Crystal record: ZnLu2O4 (I4/mmm)

This crystal was modelled from MgLu2O4 (I4/mmm; itself made from MgLa2O4 by substitution) by replacing Mg by Zn.

The geometry is from PBEsol (VASP, 520 eV cutoff) under symmetry constraints. Single-point runs followed with SCAN (VASP). Values from the machine-learned potential MACE-MPA-0 follow a separate relaxation.

Computing times, on virtual CPUs of a shared server
Method | k-points | One run
PBEsol (VASP) | 10×10×10 | 3.2 min on 2 CPUs
SCAN (VASP) | 10×10×10 | 3.9 min on 6 CPUs
MACE-MPA-0 | n/a | under 1 s on 1 CPU
One run is the wall time to compute the 7-atom cell from scratch, at fixed geometry with those k-points, plus any analysis of its bands, orbitals and charges, which differs between methods.

A machine-learned potential finds that this structure, once disturbed, distorts and gains at least 318 meV per atom.

data_ZnLu2O4
_symmetry_space_group_name_H-M 'I4/mmm'
_symmetry_Int_Tables_number 139
_cell_length_a 3.78
_cell_length_b 3.78
_cell_length_c 11.622
_cell_angle_alpha 90
_cell_angle_beta 90
_cell_angle_gamma 90
loop_
_atom_site_label
_atom_site_fract_x
_atom_site_fract_y
_atom_site_fract_z
O1 0 0.5 0
O2 0 0 0.1863
Zn1 0 0 0
Lu1 0 0 0.3649

Zn has 6 O at 1.89 to 2.16 Å.

Property | PBEsol | MACE-MPA-0 | SCAN
Band gap (eV) | 0.43 | n/a | 0.92
Formation energy (eV/atom) | −2.627 | −2.761 | n/a
Volume per atom (Å³) | 11.86 | 12.01 | n/a
Harmonic-mean electron mass (m_e) | 0.327 | n/a | 0.347
Harmonic-mean hole mass (m_e) | 0.70 | n/a | 0.71

In PBEsol the gap is indirect; the valence edge is mainly O p and Zn d; the conduction edge is mainly Lu s, Lu d and O s.

At 0 K, MACE-MPA-0 finds it unstable, with imaginary vibration at the zone centre (down to 171i cm⁻¹).